Crystal record: Zr4CdAlC2 (P-6m2)

The starting structure is that of Ti2AlC (P6_3/mmc), with Ti replaced by Zr and half of the Al replaced by Cd in one ordered arrangement.

Structure relaxed by PBE in the program GPAW. Also run on that structure: r2SCAN (VASP). Relaxed separately: the machine-learned potential PET-OMAD-S.

Computing times, on virtual CPUs of a shared server
Method | k-points | One run
PBE (GPAW) | 13×13×3 | 3.8 min on 2 CPUs
r2SCAN (VASP) | 13×13×3 | not given
PET-OMAD-S | n/a | under 1 s on 1 CPU
One run is the wall time to compute the 8-atom cell from scratch, at fixed geometry with those k-points, plus any analysis of its bands, orbitals and charges, which differs between methods.

The density of states is a broadened average over interpolated bands, and can be 20% or more from the value at the Fermi level itself. The formation energy's elemental references include diamond-cubic C. The k-mesh alone can make changes of about 3% in the density of states, so its trend here is hardly resolved.

Formation energy (eV/atom): PBE gives −0.664, PET-OMAD-S gives −0.665
Volume per atom (Å³): PBE gives 17.86, PET-OMAD-S gives 17.38
Bulk modulus (GPa): PET-OMAD-S gives 103
Density of states at E_F (states/eV per atom): PBE gives 0.58, r2SCAN gives 0.50

It has no band gap in PBE, and the states at the Fermi level are mainly Zr d.

At 0 K, PET-OMAD-S finds it unstable, with imaginary vibration in a supercell of 32 atoms (down to 28i cm⁻¹).

{"space_group": "P-6m2 (No. 187)", "abc_angstrom": [3.321, 3.321, 14.96], "angles": [90, 90, 120], "sites": [["C", "2h", 0.3333, 0.6667, 0.2439], ["Al", "1a", 0, 0, 0], ["Zr", "2i", 0.6667, 0.3333, 0.1592], ["Zr", "2g", 0, 0, 0.3271], ["Cd", "1f", 0.6667, 0.3333, 0.5]]}